Relaxed structures from a DFT study of P on Hf's site in HfO2 (P21/c); P relaxed off the site

They can include metastable forms, forms that only their symmetry keeps from distorting, and reference structures, such as a clean host or a free molecule. Many lattices were held, and may come from another functional.

A supercell with the defect (23 Hf, 48 O and 1 P atoms, charge -1), relaxed in r2SCAN:
72
Lattice="5.95 -5.1583 -5.2013 5.95 5.1583 -5.2013 9.3195 0 5.1823" pbc="T T T"
P 13.323 0.376 -8.748
O 11.033 1.453 -7.729
O 11.573 -1.45 -7.619
O 13.602 0.935 -7.18
O 8.367 0.803 -6.944
Hf 10.156 -0.22 -6.743
Hf 15.324 -0.213 -6.673
Hf 7.23 -2.821 -6.296
Hf 7.232 2.397 -6.285
O 14.066 -1.676 -6.06
O 8.959 -1.745 -5.955
O 8.989 3.425 -6.006
O 15.889 1.256 -5.327
O 6.098 3.782 -5.254
O 10.765 1.25 -5.232
O 6.225 -1.276 -5.082
O 11.306 -1.241 -5.073
O 16.362 -1.245 -5.081
O 13.142 1.637 -4.506
O 8.047 -3.524 -4.345
O 7.973 1.79 -4.341
Hf 14.806 2.802 -4.154
Hf 14.809 -2.376 -4.137
Hf 9.777 -2.327 -4.124
Hf 9.714 2.771 -4.139
Hf 6.829 0.207 -3.702
Hf 11.936 0.225 -3.679
Hf 17.02 0.226 -3.66
O 8.653 4.499 -3.46
O 8.571 -0.86 -3.421
O 13.637 -0.887 -3.414
O 18.688 -0.868 -3.405
O 10.383 -3.805 -2.714
O 5.274 1.273 -2.734
O 10.365 1.337 -2.706
O 15.423 1.339 -2.736
O 15.925 -1.356 -2.498
O 5.825 -1.304 -2.502
O 10.872 -1.311 -2.496
O 10.824 3.83 -2.491
O 12.663 -4.282 -1.828
O 2.488 0.845 -1.79
O 7.588 0.87 -1.807
O 12.705 0.912 -1.84
Hf 4.203 -0.224 -1.547
Hf 9.283 -0.214 -1.531
Hf 14.389 -0.229 -1.519
Hf 6.342 -2.785 -1.098
Hf 11.528 -2.781 -1.088
Hf 6.391 2.352 -1.116
Hf 11.515 2.359 -1.073
O 8.104 -1.712 -0.829
O 13.171 -1.653 -0.797
O 13.099 3.541 -0.782
O 14.912 -3.778 -0.29
O 4.847 1.245 -0.118
O 15.025 1.2 -0.123
O 9.933 1.252 -0.136
O 5.345 -1.268 0.098
O 10.414 -1.25 0.078
O 12.227 -3.446 0.798
O 7.158 1.704 0.787
O 12.263 1.701 0.778
Hf 14.002 -2.443 1.083
Hf 13.989 2.849 1.067
Hf 5.988 0.224 1.514
Hf 11.101 0.198 1.486
O 7.66 -0.91 1.798
O 12.803 -0.895 1.782
O 9.533 1.309 2.417
O 10.019 -1.325 2.636
Hf 8.459 -0.218 3.694

A supercell with the defect (47 Hf, 96 O and 1 P atoms, charge -1), relaxed in r2SCAN:
144
Lattice="-4.2297 10.3166 -5.1886 -4.2297 -10.3166 -5.1886 -6.8102 0 10.3962" pbc="T T T"
O -8.78 -1.451 -7.6
O -6.749 0.933 -7.153
O -6.828 -4.284 -6.986
Hf -10.177 -0.201 -6.736
Hf -8.023 -2.796 -6.281
Hf -8.066 2.379 -6.271
O -6.286 -1.674 -6.028
O -6.297 3.438 -6
O -4.582 -8.925 -5.45
O -4.481 -3.901 -5.303
O -4.458 1.238 -5.291
O -4.468 6.352 -5.292
O -9.576 1.239 -5.222
O -9.064 -1.249 -5.047
O -7.223 1.637 -4.465
O -7.257 -3.434 -4.375
O -7.257 6.868 -4.375
Hf -5.51 -7.586 -4.097
Hf -5.553 -2.363 -4.105
Hf -10.632 -2.348 -4.108
Hf -5.558 2.784 -4.12
Hf -5.516 8.006 -4.104
Hf -8.411 -4.948 -3.672
Hf -3.345 -4.942 -3.672
Hf -8.443 0.209 -3.662
Hf -8.427 5.383 -3.668
Hf -3.349 5.371 -3.682
Hf -3.322 0.217 -3.641
O -6.702 -6.023 -3.397
O -6.725 -0.873 -3.392
O -11.79 -0.842 -3.386
O -6.745 4.252 -3.391
O -9.99 -3.827 -2.695
O -4.91 -3.817 -2.707
O -10.002 1.333 -2.667
O -4.921 1.325 -2.709
O -4.913 6.425 -2.722
O -5.076 -8.844 -2.532
O -4.369 -6.435 -2.48
O -9.506 -1.324 -2.459
O -4.425 -1.325 -2.485
O -9.51 3.826 -2.469
O -4.413 3.819 -2.495
O -7.694 -4.297 -1.777
O -2.59 -4.279 -1.792
O -12.792 0.86 -1.76
O -7.684 0.878 -1.79
O -2.619 0.868 -1.788
O -7.692 6.014 -1.781
Hf -5.978 -5.377 -1.525
Hf -11.078 -0.205 -1.494
Hf -5.974 -0.214 -1.512
Hf -5.968 4.943 -1.521
Hf -8.863 -2.79 -1.073
Hf -3.767 -2.788 -1.062
Hf -8.856 2.366 -1.068
Hf -3.765 2.37 -1.074
Hf -8.849 7.53 -1.071
O -7.146 -6.871 -0.789
O -12.23 -1.726 -0.794
O -7.158 -1.716 -0.802
O -2.159 -1.643 -0.783
O -7.148 3.441 -0.798
O -2.095 3.488 -0.803
O -7.16 8.61 -0.783
O -10.45 -3.883 -0.089
O -5.348 -3.918 -0.1
O -10.423 1.258 -0.081
O -5.346 1.257 -0.111
O -10.422 6.408 -0.095
O -5.339 6.412 -0.109
O -9.932 -6.386 0.121
O -4.837 -6.425 0.112
O -9.931 -1.244 0.133
O -4.873 -1.249 0.117
O -9.917 3.918 0.132
O -4.849 3.919 0.11
O -8.132 -8.578 0.827
O -8.135 -3.443 0.82
O -8.126 1.725 0.827
O -3.053 1.735 0.817
O -8.125 6.893 0.83
O -13.237 -3.375 0.867
O -13.166 1.645 0.877
Hf -6.414 -7.529 1.098
Hf -11.497 -2.378 1.073
Hf -6.409 -2.371 1.088
Hf -11.44 2.829 1.112
Hf -6.4 2.802 1.084
Hf -9.294 -4.945 1.534
Hf -9.284 0.222 1.531
Hf -4.206 0.22 1.519
Hf -9.281 5.399 1.546
P -13.838 0.38 1.674
O -7.585 -6.022 1.816
O -7.583 -0.864 1.792
O -2.515 -0.843 1.785
O -12.549 -0.655 1.757
O -12.659 4.289 1.803
O -7.569 4.311 1.791
O -10.849 -3.824 2.495
O -5.772 -3.838 2.495
O -5.791 1.332 2.482
O -10.823 1.356 2.522
O -10.862 6.503 2.503
O -10.369 -6.498 2.725
O -10.379 -1.333 2.736
O -5.284 -1.341 2.703
O -10.348 3.846 2.723
O -5.267 3.829 2.707
O -10.33 9 2.666
O -8.557 -4.312 3.426
O -8.558 0.84 3.43
O -3.514 0.835 3.425
O -8.559 6.002 3.437
Hf -11.945 -5.379 3.7
Hf -6.843 -5.386 3.698
Hf -6.828 -0.215 3.678
Hf -11.936 4.938 3.7
Hf -6.838 4.955 3.676
Hf -11.84 -0.219 3.751
Hf -9.771 -7.97 4.115
Hf -9.711 -2.811 4.134
Hf -9.702 2.374 4.134
Hf -4.625 2.361 4.11
Hf -9.762 7.561 4.13
O -8.013 -6.891 4.439
O -8.005 -1.722 4.387
O -7.984 3.425 4.376
O -6.192 1.257 5.073
O -10.891 8.94 5.156
O -10.774 -6.399 5.322
O -10.775 -1.257 5.329
O -5.703 -1.244 5.288
O -10.79 3.873 5.317
O -8.976 -3.44 6.01
O -8.974 1.724 6.017
Hf -7.26 -2.354 6.28
Hf -7.256 2.795 6.277
Hf -5.058 0.211 6.702
O -8.431 -0.867 7.006
O -8.421 4.313 6.973
O -6.602 1.324 7.641
Hf -7.674 -0.211 8.918

A supercell with the defect (23 Hf, 48 O and 1 P atoms, charge -1), relaxed in HSE06:
72
Lattice="5.9533 -5.1465 -5.1997 5.9533 5.1465 -5.1997 9.3196 0 5.1751" pbc="T T T"
P 13.334 0.381 -8.744
O 11.048 1.455 -7.725
O 11.569 -1.443 -7.614
O 13.617 0.949 -7.192
O 8.379 0.818 -6.954
Hf 10.159 -0.213 -6.743
Hf 15.329 -0.205 -6.675
Hf 7.235 -2.808 -6.293
Hf 7.237 2.397 -6.281
O 14.066 -1.656 -6.049
O 8.988 3.434 -5.994
O 8.957 -1.726 -5.941
O 15.904 1.261 -5.331
O 6.094 3.774 -5.257
O 10.779 1.257 -5.231
O 6.223 -1.27 -5.078
O 11.304 -1.233 -5.07
O 16.36 -1.238 -5.082
O 13.155 1.627 -4.52
O 8.061 -3.524 -4.354
O 7.986 1.781 -4.353
Hf 14.812 -2.365 -4.141
Hf 9.78 -2.316 -4.124
Hf 9.719 2.771 -4.142
Hf 6.834 0.212 -3.699
Hf 11.943 0.231 -3.678
Hf 17.027 0.231 -3.662
O 8.568 -0.864 -3.409
O 13.634 -0.89 -3.403
O 18.686 -0.872 -3.396
O 8.652 4.489 -3.449
O 10.396 -3.793 -2.716
O 5.284 1.275 -2.734
O 10.377 1.338 -2.708
O 15.435 1.34 -2.742
O 5.82 -1.293 -2.5
O 10.869 -1.301 -2.496
O 15.922 -1.345 -2.5
O 10.821 3.828 -2.492
O 12.717 0.928 -1.854
O 12.675 -4.255 -1.843
O 2.497 0.861 -1.802
O 7.599 0.886 -1.82
Hf 4.203 -0.217 -1.55
Hf 9.285 -0.207 -1.535
Hf 14.392 -0.223 -1.523
Hf 6.345 -2.772 -1.098
Hf 11.534 -2.768 -1.089
Hf 6.393 2.353 -1.116
Hf 11.521 2.36 -1.074
O 8.099 -1.69 -0.819
O 13.17 -1.633 -0.788
O 13.094 3.552 -0.772
O 14.923 -3.761 -0.298
O 4.856 1.25 -0.12
O 15.038 1.203 -0.129
O 9.944 1.257 -0.14
O 5.341 -1.261 0.097
O 10.409 -1.243 0.075
O 12.239 -3.443 0.782
O 7.167 1.695 0.773
O 12.275 1.691 0.761
Hf 8.857 -2.346 1.042
Hf 14.005 -2.433 1.076
Hf 13.989 2.849 1.059
Hf 5.992 0.229 1.513
Hf 11.104 0.203 1.484
O 7.654 -0.914 1.806
O 12.798 -0.898 1.788
O 9.542 1.312 2.411
O 10.013 -1.314 2.631
Hf 8.457 -0.212 3.686

A supercell with the defect (23 Hf, 48 O and 1 P atoms, charge -1), relaxed in PBEsol:
72
Lattice="5.9388 -5.1564 -5.1834 5.9388 5.1564 -5.1834 9.2859 0 5.1461" pbc="T T T"
P 13.256 0.373 -8.722
O 11.024 1.447 -7.714
O 11.571 -1.432 -7.609
O 13.562 0.923 -7.137
O 8.352 0.798 -6.909
Hf 10.143 -0.22 -6.722
Hf 15.289 -0.212 -6.665
Hf 7.213 -2.821 -6.273
Hf 7.215 2.395 -6.263
O 14.041 -1.686 -6.055
O 8.946 -1.751 -5.952
O 8.977 3.414 -6.003
O 15.843 1.258 -5.309
O 10.738 1.254 -5.22
O 6.106 3.801 -5.227
O 6.218 -1.262 -5.075
O 11.282 -1.234 -5.071
O 16.333 -1.239 -5.085
O 13.099 1.664 -4.477
O 8.014 -3.502 -4.326
O 7.951 1.803 -4.321
Hf 14.778 -2.361 -4.137
Hf 9.752 -2.321 -4.117
Hf 9.694 2.785 -4.13
Hf 6.811 0.22 -3.69
Hf 11.9 0.234 -3.674
Hf 16.971 0.237 -3.663
O 8.629 4.5 -3.462
O 13.61 -0.862 -3.428
O 8.554 -0.841 -3.428
O 18.647 -0.849 -3.424
O 10.348 -3.799 -2.704
O 5.259 1.287 -2.717
O 10.333 1.344 -2.699
O 15.377 1.347 -2.731
O 5.813 -1.301 -2.505
O 10.848 -1.31 -2.504
O 15.888 -1.35 -2.515
O 10.803 3.832 -2.504
O 12.619 -4.295 -1.815
O 2.478 0.836 -1.772
O 7.563 0.862 -1.793
O 12.66 0.897 -1.828
Hf 4.199 -0.223 -1.544
Hf 9.265 -0.215 -1.536
Hf 14.356 -0.228 -1.53
Hf 6.325 -2.783 -1.099
Hf 11.488 -2.782 -1.094
Hf 6.37 2.354 -1.115
Hf 11.478 2.36 -1.081
O 8.089 -1.72 -0.848
O 13.143 -1.666 -0.825
O 13.08 3.525 -0.811
O 14.868 -3.777 -0.292
O 4.827 1.25 -0.115
O 14.974 1.212 -0.132
O 9.9 1.255 -0.138
O 5.334 -1.256 0.084
O 10.39 -1.241 0.059
O 12.184 -3.42 0.796
O 7.127 1.729 0.792
O 12.221 1.723 0.775
Hf 8.836 -2.343 1.033
Hf 13.954 2.857 1.042
Hf 13.966 -2.426 1.059
Hf 5.963 0.235 1.5
Hf 11.063 0.212 1.466
O 12.771 -0.872 1.742
O 7.646 -0.882 1.765
O 9.497 1.318 2.405
O 9.991 -1.32 2.608
Hf 8.437 -0.213 3.665
